Relaxed structures: Fe2CoPt

Films of Fe2CoPt with (001) faces were cut to different thicknesses. Each has the bulk's composition, and bare surfaces. Indices refer to the conventional cell of the ordered crystal (Cmcm). The in-plane lattice was held at the bulk's, and all atoms relaxed.

The (001) surface of Fe2CoPt (Cmcm), 4.1 Å film, spin-polarized, relaxed in PBEsol (VASP):
8
Lattice="5.0785 0.0002 0 -1.8834 4.7163 0 0 0 15.0358" pbc="T T F"
Fe 1.675 0.662 6.401
Fe 3.201 2.915 6.401
Pt 4.197 0.597 6.586
Co 0.723 2.951 6.705
Co 2.472 1.766 8.331
Pt -1.002 4.119 8.45
Fe -0.006 1.801 8.635
Fe 1.52 4.054 8.635

The (001) surface of Fe2CoPt (Cmcm), 6.1 Å film, spin-polarized, relaxed in PBEsol (VASP):
12
Lattice="5.0785 0.0002 0 -1.8834 4.7163 0 0 0 17.0716" pbc="T T F"
Fe 1.62 0.691 6.41
Fe 3.154 2.956 6.41
Pt 4.134 0.64 6.531
Co 0.654 2.997 6.632
Fe 0.009 1.823 8.536
Co 2.473 1.765 8.536
Fe 1.505 4.032 8.536
Pt -1.029 4.138 8.536
Co 0.654 2.997 10.44
Pt 4.134 0.64 10.54
Fe 1.62 0.691 10.662
Fe 3.154 2.956 10.662

The (001) surface of Fe2CoPt (Cmcm), 8.1 Å film, spin-polarized, relaxed in PBEsol (VASP):
16
Lattice="5.0785 0.0002 0 -1.8834 4.7163 0 0 0 19.1074" pbc="T T F"
Fe 1.893 0.53 6.37
Fe 3.405 2.762 6.37
Pt 4.412 0.452 6.572
Co 0.963 2.788 6.66
Co 2.732 1.59 8.41
Pt -0.777 3.967 8.404
Fe 0.226 1.663 8.64
Fe 1.734 3.889 8.64
Fe 1.461 0.827 10.468
Fe 2.969 3.053 10.468
Pt 3.972 0.75 10.703
Co 0.463 3.127 10.698
Co 2.232 1.928 12.447
Pt -1.216 4.265 12.535
Fe -0.21 1.955 12.737
Fe 1.302 4.187 12.737
